Relaxed structures: Al3Ni2

In Al3Ni2, every Al atom was replaced by Ga or In. Each began in the structure of Al3Ni2, and the atoms and the lattice relaxed within its symmetry.

Ga3Ni2 (P-3m1), held on the lattice of Al3Ni2, relaxed in PBE (VASP):
{"group": "P-3m1", "cell": {"a": 4.042, "c": 4.906}, "sites": [["Ga", "1a", 0, 0, 0], ["Ga", "2d", "1/3", "2/3", 0.6398], ["Ni", "2d", "1/3", "2/3", 0.1424]]}
